Orthorhombic Hf2VWTa4Ge4 from first principles

Hf2VWTa4Ge4 was built from HfTiTa2Ge2 (I4mm) by replacing 50% of the Ti by V in an ordered pattern, then replacing Ti by W.

Our DFT code relaxed the cell in r2SCAN, with our DFT code's soft PAW datasets, plane waves to 500 eV, Gaussian smearing of 0.1 eV. A copy was also relaxed with the hybrid HSE06 (our DFT code).

Computing times, on virtual CPUs of a shared AMD EPYC server
Method | k-points | One run
r2SCAN (our DFT code) | 6×6×6 | 2.2 min on 4 CPUs
r2SCAN (VASP) | 6×6×6 | not given
r2SCAN (our DFT code, second run) | 6×6×6 | 88 s on 4 CPUs
HSE06 (our DFT code) | 6×6×6 | 3.1 min on 16 CPUs
One run is the wall time to compute the 12-atom cell from scratch, at fixed geometry with those k-points, plus any analysis of its bands, orbitals and charges, which differs between methods.

r2SCAN tends to overstate a metal's moments. HSE06 tends to make a metal's bands too wide and its moments too large, so a GGA is often nearer to measurement. The density of states is a broadened average over interpolated bands, and can be 20% or more from the value at the Fermi level itself. Bulk Hf2VWTa4Ge4 was computed with parallel spins. At its relaxed geometry under PBEsol, the lower of two antiparallel starts ends within 15 meV per magnetic atom, so the true order is left open. That test may not hold for r2SCAN, which finds much larger moments.

The crystal is orthorhombic (Amm2). Its primitive cell in POSCAR format:
Hf2VWTa4Ge4
1.0
-3.8368 3.8368 0
-3.8368 -3.8368 0
-1.9184 -1.9184 7.1012
V W Ge Hf Ta
1 1 4 2 4
Direct
0 0.6554 0.6892
0.5 0.1527 0.6945
0.5 0.964 0.0721
0 0.4637 0.0726
0.5 0.6832 0.6336
0 0.1834 0.6332
0 0.9981 0.0037
0.5 0.4982 0.0036
0.7503 0.0714 0.3566
0.2497 0.5721 0.3566
0.7503 0.5721 0.3566
0.2497 0.0714 0.3566

Formation energy (eV/atom): r2SCAN gives −0.312, HSE06 gives −0.377
Spin moment per atom (μB): r2SCAN gives 0.09, HSE06 gives 0.09
Volume per atom (Å³): r2SCAN gives 17.42, HSE06 gives 17.48
Density of states within 0.4 eV of E_F (states/eV per atom): r2SCAN gives 0.43, HSE06 gives 0.31

It has no band gap in r2SCAN. It has none in HSE06 either. In VASP, r2SCAN gives a spin moment per atom of 0.00 μB and a density of states within 0.4 eV of E_F of 0.50 states/eV per atom. Rev-vdW-DF2 in the program VASP disagrees on the density of states within 0.4 eV of E_F, giving 0.60 states/eV per atom. BEEF-vdW in the program VASP disagrees on the density of states within 0.4 eV of E_F, giving 0.60 states/eV per atom.

At 0 K, PBEsol in our DFT code finds it unstable, with imaginary vibration at the zone centre (down to 77i cm⁻¹).